Crystal record: Ta3MoGe2C2 (P3m1)

This crystal was modelled from Ta3MoGa2C2 (P3m1) by replacing Ga by Ge.

Method
Structure relaxed by r2SCAN in a DFT program. Relaxed separately: PBEsol.

Computing times, on virtual CPUs of a shared Intel Xeon server
Method | k-points | One run
r2SCAN | 14×14×3 | 2.6 min on 1 CPU
PBEsol | 14×14×3 | 92 s on 1 CPU
r2SCAN+SOC | 14×14×3 | 2.5 min on 2 CPUs
HSE06 | 11×11×3 | 83 s on 6 CPUs
PBEsol+DMFT (w2dynamics) | 16×16×4 | not given
One run is the wall time to compute the 8-atom cell from scratch, at fixed geometry with those k-points, plus any analysis of its bands, orbitals and charges, which differs between methods. DMFT's k-points and times are for primitive cells, which can have fewer atoms, and one run covers its bands and all the iterations of its loop.

The formation energy's elemental references include diamond-cubic C. The resistivity is only the part that phonons cause in a perfect, ordered crystal, by the Boltzmann equation with harmonic phonons and no thermal expansion. In tests, half of 74 compounds measured 1.1 to 2 times r2SCAN's value, or 1.2 to 2.1 times PBEsol's, in part from their defects. A quarter measured more, carbides often several times as much, and a few about a third less than was computed. Spin-orbit coupling is left out, and can matter with Ta: in tests with Ta, W, Re, Ir and Pt, leaving it out put the resistivity 4 to 36% low. The mean over directions is the inverse of the mean conductivity, and is near a polycrystal's value.

Structure
The crystal is trigonal, P3m1 (No. 156), with a = 3.246 Å, c = 12.200 Å. Its sites are C 1c (2/3, 1/3, 0.4135), 1c (2/3, 1/3, 0.9103); Ge 1a (0, 0, 0.6691), 1b (1/3, 2/3, 0.1610); Mo 1b (1/3, 2/3, 0.8201); Ta 1a (0, 0, 0.0033), 1a (0, 0, 0.3191), 1b (1/3, 2/3, 0.5079).

Properties
Property | Method and value
Formation energy (eV/atom) | r2SCAN gives −0.443, PBEsol gives −0.473
Volume per atom (Å³) | r2SCAN gives 13.92, PBEsol gives 13.69
Resistivity from phonons at 300 K (mean over directions), in μΩ cm | r2SCAN gives 33.6, PBEsol gives 24.8
Bulk modulus (GPa) | PBEsol gives 229

It has no band gap in r2SCAN, and the states at the Fermi level are mainly Ta d and Mo d. It has none in HSE06 either. Dynamical mean-field theory (PBEsol+DMFT in w2dynamics; U = 3.2 eV and J = 0.53 eV on Mo d) describes the paramagnet at 600 K. Such results depend on U and J. The paramagnet is a Fermi liquid. It has a mass enhancement of 1.0 and no large unscreened d moment.

Stability
At 0 K, r2SCAN finds no imaginary vibration in a supercell of 400 atoms.